Computed properties of Pd2PtCo5 (Cmmm)

This crystal was built from Pt3Ni5 (Cmmm) by replacing 66.7% of the Pt by Pd in an ordered pattern, then replacing Ni by Co.

How was it computed?
r2SCAN: meta-GGA DFT (VASP), gave the structure
PBEsol: plane-wave DFT (GPAW), relaxed for itself
PET-OMat-S: machine-learned potential, relaxed for itself

Computing times, on virtual CPUs of a shared Intel Xeon server
Method | k-points | One run
r2SCAN (VASP) | 7×7×10 | not given
PBEsol (GPAW) | 7×7×10 | 7.1 min on 8 CPUs
PET-OMat-S | n/a | under 1 s on 1 CPU
PBEsol+DMFT (w2dynamics) | 10×6×6 | not given
One run is the wall time to compute the 8-atom cell from scratch, at fixed geometry with those k-points, plus any analysis of its bands, orbitals and charges, which differs between methods. DMFT's k-points and times are for primitive cells, which can have fewer atoms, and one run covers its bands and all the iterations of its loop.

r2SCAN tends to overstate a metal's moments. The density of states is a broadened average over interpolated bands, and can be 20% or more from the value at the Fermi level itself. The spins were started parallel, and another order may lie lower.

What does the calculation predict?
Property | r2SCAN | PBEsol | PET-OMat-S
Spin moment per atom (μB) | 1.38 | 1.23 | n/a
Volume per atom (Å³) | 12.72 | 12.27 | 12.76
Bulk modulus (GPa) | n/a | n/a | 159
Density of states at E_F (states/eV per atom) | 0.67 | 1.10 | n/a

It has no band gap in r2SCAN, and the states at the Fermi level are mainly Co d. The force field EAM disagrees on the bulk modulus, giving 202 GPa. Dynamical mean-field theory (PBEsol+DMFT in w2dynamics; U = 7.3 eV and J = 0.88 eV on Co d; U = 5.1 eV and J = 0.7 eV on Pd d) describes the paramagnet at 600 K. Such results depend on U and J. The paramagnet is a metal whose quasiparticles are damped, so its mass enhancement is rough. It has a mass enhancement of 5.5 and unscreened d moments of up to 1.6 μB.

What is known of its stability?
At 0 K, PET-OMat-S finds no imaginary vibration in a supercell of 64 atoms.

Where are the atoms?
The crystal is orthorhombic (Cmmm). Its primitive cell in JSON:
{"lattice_angstrom": [[3.6834, -3.7253, 0.0], [3.6834, 3.7253, 0.0], [0.0, 0.0, 3.7075]], "species": ["Co", "Co", "Co", "Co", "Co", "Pt", "Pd", "Pd"], "fractional": [[0.0, 0.0, 0.0], [0.0, 0.5, 0.0], [0.5, 0.0, 0.0], [0.2475, 0.2475, 0.5], [0.7525, 0.7525, 0.5], [0.5, 0.5, 0.0], [0.759, 0.241, 0.5], [0.241, 0.759, 0.5]]}